Relaxed structures: ScAgGa

Films of ScAgGa with (10-10) faces were cut to different thicknesses. Each has the bulk's composition, and bare surfaces. Indices refer to the conventional cell of the ordered crystal (P-62m). The in-plane lattice was held at the bulk's, and all atoms relaxed.

ScAgGa (P-62m), relaxed in r2SCAN+D3(BJ):
{"group": "P-62m", "cell": {"a": 7.419, "c": 3.387}, "sites": [["Ag", "1a", 0, 0, 0], ["Ag", "2d", "1/3", "2/3", 0.5], ["Ga", "3g", 0, 0.7196, 0.5], ["Sc", "3f", 0, 0.3862, 0]]}

The (10-10) surface of ScAgGa (P-62m), 6.4 Å film, relaxed in r2SCAN:
9
Lattice="7.4551 0 0 0 3.4236 0 0 0 17.9579" pbc="T T F"
Sc 2.349 0 6.602
Ag 7.362 1.712 6.788
Ga 4.709 1.712 7.005
Ag 3.831 0 8.979
Sc 6.629 0 8.979
Ga 1.704 1.712 8.979
Ga 4.709 1.712 10.952
Ag 7.362 1.712 11.17
Sc 2.349 0 11.356

The (10-10) surface of ScAgGa (P-62m), 6.4 Å film, relaxed in PBEsol:
9
Lattice="7.4164 0 0 0 3.3721 0 0 0 17.9579" pbc="T T F"
Sc 2.324 0 6.61
Ag 7.329 1.686 6.811
Ga 4.691 1.686 7.018
Ag 3.805 0 8.979
Sc 6.601 0 8.979
Ga 1.696 1.686 8.979
Ga 4.691 1.686 10.939
Ag 7.329 1.686 11.147
Sc 2.324 0 11.348

The (10-10) surface of ScAgGa (P-62m), 6.4 Å film, relaxed in r2SCAN+D3(BJ):
9
Lattice="7.4169 0 0 0 3.39 0 0 0 17.9579" pbc="T T F"
Sc 2.339 0 6.589
Ag 7.326 1.695 6.78
Ga 4.688 1.695 7.003
Ag 3.804 0 8.979
Sc 6.595 0 8.979
Ga 1.689 1.695 8.979
Ga 4.688 1.695 10.955
Ag 7.326 1.695 11.177
Sc 2.339 0 11.369

The (10-10) surface of ScAgGa (P-62m), 12.8 Å film, relaxed in r2SCAN:
18
Lattice="7.4551 0 0 0 3.4236 0 0 0 24.3668" pbc="T T F"
Sc 2.323 0 6.578
Ag 7.347 1.712 6.619
Ga 4.666 1.712 7.075
Sc 6.624 0 8.793
Ga 1.667 1.712 8.911
Ag 3.768 0 9.053
Ga 4.809 1.712 10.808
Ag 0.028 1.712 11.022
Sc 2.315 0 11.498
Sc 6.043 0 12.869
Ag 3.755 1.712 13.345
Ga 1.082 1.712 13.559
Ag 0.041 0 15.314
Ga 5.395 1.712 15.455
Sc 2.897 0 15.574
Ga 0.938 1.712 17.292
Ag 3.62 1.712 17.748
Sc 6.05 0 17.789

The (10-10) surface of ScAgGa (P-62m), 12.8 Å film, relaxed in PBEsol:
18
Lattice="7.4164 0 0 0 3.3721 0 0 0 24.3668" pbc="T T F"
Sc 2.299 0 6.598
Ag 7.313 1.686 6.686
Ga 4.649 1.686 7.093
Sc 6.584 0 8.836
Ga 1.654 1.686 8.928
Ag 3.744 0 9.059
Ga 4.791 1.686 10.812
Ag 0.033 1.686 11.041
Sc 2.307 0 11.492
Sc 6.015 0 12.875
Ag 3.741 1.686 13.326
Ga 1.083 1.686 13.554
Ag 0.035 0 15.308
Ga 5.362 1.686 15.439
Sc 2.876 0 15.531
Ga 0.941 1.686 17.274
Ag 3.605 1.686 17.681
Sc 6.007 0 17.769

The (10-10) surface of ScAgGa (P-62m), 12.8 Å film, relaxed in r2SCAN+D3(BJ):
18
Lattice="7.4169 0 0 0 3.39 0 0 0 24.3668" pbc="T T F"
Sc 2.312 0 6.58
Ag 7.309 1.695 6.629
Ga 4.646 1.695 7.082
Sc 6.59 0 8.807
Ga 1.655 1.695 8.921
Ag 3.747 0 9.059
Ga 4.785 1.695 10.815
Ag 0.027 1.695 11.029
Sc 2.306 0 11.494
Sc 6.015 0 12.873
Ag 3.736 1.695 13.338
Ga 1.076 1.695 13.552
Ag 0.039 0 15.308
Ga 5.363 1.695 15.446
Sc 2.881 0 15.56
Ga 0.938 1.695 17.285
Ag 3.6 1.695 17.738
Sc 6.02 0 17.787

The (10-10) surface of ScAgGa (P-62m), 19.2 Å film, relaxed in r2SCAN:
27
Lattice="7.4551 0 0 0 3.4236 0 0 0 30.7758" pbc="T T F"
Sc 2.312 0 6.553
Ag 7.35 1.712 6.62
Ga 4.672 1.712 7.053
Sc 6.614 0 8.783
Ga 1.657 1.712 8.902
Ag 3.759 0 9.014
Ga 4.811 1.712 10.759
Ag 0.017 1.712 11.026
Sc 2.303 0 11.442
Sc 6.029 0 12.866
Ag 3.742 1.712 13.251
Ga 1.046 1.712 13.564
Ag 0.011 0 15.388
Sc 2.895 0 15.388
Ga 5.386 1.712 15.388
Ga 1.046 1.712 17.212
Ag 3.742 1.712 17.525
Sc 6.029 0 17.91
Sc 2.303 0 19.334
Ag 0.017 1.712 19.749
Ga 4.811 1.712 20.017
Ag 3.759 0 21.761
Ga 1.657 1.712 21.873
Sc 6.614 0 21.993
Ga 4.672 1.712 23.723
Sc 2.312 0 24.223
Ag 7.35 1.712 24.156

The (10-10) surface of ScAgGa (P-62m), 19.2 Å film, relaxed in PBEsol:
27
Lattice="7.4164 0 0 0 3.3721 0 0 0 30.7758" pbc="T T F"
Sc 2.288 0 6.59
Ag 7.312 1.686 6.698
Ga 4.652 1.686 7.086
Sc 6.573 0 8.84
Ga 1.642 1.686 8.931
Ag 3.732 0 9.039
Ga 4.789 1.686 10.783
Ag 0.02 1.686 11.056
Sc 2.294 0 11.457
Sc 6.002 0 12.882
Ag 3.727 1.686 13.259
Ga 1.048 1.686 13.573
Ag 0.016 0 15.388
Sc 2.883 0 15.388
Ga 5.359 1.686 15.388
Ga 1.048 1.686 17.203
Ag 3.727 1.686 17.517
Sc 6.002 0 17.893
Sc 2.294 0 19.319
Ag 0.02 1.686 19.72
Ga 4.789 1.686 19.992
Ag 3.732 0 21.737
Ga 1.642 1.686 21.845
Sc 6.573 0 21.935
Ga 4.652 1.686 23.689
Ag 7.312 1.686 24.078
Sc 2.288 0 24.186

The (10-10) surface of ScAgGa (P-62m), 19.2 Å film, relaxed in r2SCAN+D3(BJ):
27
Lattice="7.4169 0 0 0 3.39 0 0 0 30.7758" pbc="T T F"
Sc 2.303 0 6.569
Ag 7.313 1.695 6.646
Ga 4.654 1.695 7.074
Sc 6.579 0 8.814
Ga 1.644 1.695 8.925
Ag 3.737 0 9.036
Ga 4.785 1.695 10.781
Ag 0.016 1.695 11.047
Sc 2.293 0 11.455
Sc 6 0 12.88
Ag 3.723 1.695 13.261
Ga 1.042 1.695 13.57
Ag 0.012 0 15.388
Sc 2.878 0 15.388
Ga 5.356 1.695 15.388
Ga 1.042 1.695 17.205
Ag 3.723 1.695 17.515
Sc 6 0 17.895
Sc 2.293 0 19.321
Ag 0.016 1.695 19.729
Ga 4.785 1.695 19.995
Ag 3.737 0 21.74
Ga 1.644 1.695 21.851
Sc 6.579 0 21.961
Ga 4.654 1.695 23.701
Ag 7.313 1.695 24.13
Sc 2.303 0 24.207
